Relaxed structures: ScBi2FeO6

The amount of Cl in ScBi2FeO6 was varied, by putting it in place of one O atom (site 1 of 2) in cells of 40 and 10 atoms. In each cell the atoms and the lattice relaxed.

ScBi2FeO6 (R3), spin-polarized, not the ground state, relaxed in r2SCAN:
{"group": "R3", "cell": {"a": 5.672, "c": 14.183}, "sites": [["Bi", "3a", 0, 0, 0.0044], ["Bi", "3a", 0, 0, 0.5022], ["Fe", "3a", 0, 0, 0.2219], ["O", "9b", 0.1039, 0.3488, 0.2829], ["O", "9b", 0.104, 0.7435, 0.7852], ["Sc", "3a", 0, 0, 0.721]]}

Cl substituting for O (site 1 of 2) in ScBi2FeO6 (R3), 4.17% Cl, spin-polarized, not the ground state, relaxed in r2SCAN:
40
Lattice="5.5459 -3.0858 4.6468 5.5341 3.1314 -4.6012 0.0364 7.6514 5.5925" pbc="T T T"
Fe 5.56 3.685 -1.254
O 6.995 2.365 -0.59
O 5.627 5.352 -0.398
O 4.399 2.415 -0.29
Bi 5.587 0.598 -0.021
Bi 10.778 0.033 0.236
Sc 2.68 1.62 0.57
Sc 8.372 2.099 1.009
Sc 5.614 7.418 1.545
O 4.133 0.554 1.708
O 1.374 0.543 1.752
O 6.753 1.024 1.796
O 9.8 0.953 1.921
O 8.526 3.811 1.912
Bi 7.896 -1.115 2.167
O 4.143 6.105 2.243
Bi 2.821 -1.131 2.333
Cl 2.773 3.361 2.332
O 5.314 9.076 2.469
O 6.894 6.223 2.594
Bi 5.585 4.42 2.936
Bi 0.041 4.116 3.004
Fe 5.432 0.617 3.37
Fe 2.78 6.059 3.854
O 4.123 -0.707 4.008
O 6.968 -0.419 4.031
Fe 8.337 6.015 4.017
O 5.127 2.114 4.464
O 7.035 4.515 4.615
O 1.304 4.924 4.61
O 4.315 4.965 4.624
O 9.662 4.574 4.658
O 2.746 7.758 4.686
Bi 8.373 2.789 5.14
O 8.527 7.422 5.263
Bi 3.075 2.482 5.359
Sc 5.618 4.354 6.175
O 7.099 3.106 6.884
O 4.14 3.234 7.079
O 5.972 5.974 7.153

Cl substituting for O (site 1 of 2) in ScBi2FeO6 (R3), 4.17% Cl, spin-polarized, not the ground state, relaxed in PBEsol:
40
Lattice="5.4975 -3.034 4.6132 5.4725 3.0796 -4.5513 0.0442 7.6472 5.6249" pbc="T T T"
Fe 5.496 3.677 -1.208
O 6.973 2.42 -0.556
O 4.366 2.4 -0.266
O 5.474 5.331 -0.348
Bi 5.589 0.557 0.012
Bi 10.728 0.039 0.241
Sc 2.679 1.606 0.575
Sc 8.321 2.148 1.038
Sc 5.537 7.365 1.612
O 1.314 0.551 1.705
O 4.092 0.562 1.754
O 6.711 1.08 1.812
O 9.642 0.886 1.935
O 8.552 3.831 1.958
Bi 7.928 -1.039 2.149
Bi 2.825 -1.153 2.344
O 4.098 6.037 2.316
Cl 2.707 3.335 2.352
O 6.872 6.173 2.578
O 5.229 9.003 2.558
Bi 5.482 4.283 2.979
Fe 5.408 0.644 3.371
Fe 2.742 6.054 3.9
O 4.184 -0.775 4.014
O 6.951 -0.36 4.017
Fe 8.219 6.004 4.046
O 5.109 2.186 4.395
O 6.948 4.518 4.614
O 9.534 4.613 4.715
O 1.295 4.922 4.652
O 4.213 4.878 4.675
O 2.723 7.731 4.74
Bi 8.314 2.767 5.148
O 8.326 7.42 5.251
Bi 3.005 2.614 5.365
Sc 5.592 4.414 6.204
O 7.019 3.126 6.899
O 4.125 3.292 7.125
O 5.954 6.069 7.097
Bi 5.486 1.148 7.6

Cl substituting for O (site 1 of 2) in ScBi2FeO6 (R3), 16.7% Cl, spin-polarized, not the ground state, relaxed in r2SCAN:
10
Lattice="3.0177 5.6084 0.3758 -2.737 5.4534 0.5479 -0.2313 -3.2368 4.759" pbc="T T T"
Bi 2.685 5.924 0.487
Sc -0.046 7.201 1.204
O -1.621 6.444 2.13
O 1.467 6.164 2.296
Cl 0.364 8.983 2.861
Bi 0.172 4.383 3.034
Fe -0.043 0.774 3.438
O 0.003 2.433 4.478
O -1.113 5.156 4.555
O 1.588 4.63 4.728

Cl substituting for O (site 1 of 2) in ScBi2FeO6 (R3), 16.7% Cl, spin-polarized, not the ground state, relaxed in PBEsol:
10
Lattice="2.9491 5.5533 0.3746 -2.7168 5.4211 0.5636 -0.231 -3.2009 4.7223" pbc="T T T"
Bi 2.626 5.858 0.437
Sc -0.045 7.158 1.194
O -1.552 6.306 2.175
O 1.452 6.143 2.308
Cl 0.264 8.923 2.865
Bi 0.09 4.415 2.968
Fe -0.049 0.776 3.414
O -0.001 2.389 4.473
O -1.195 5.118 4.569
O 1.525 4.632 4.707
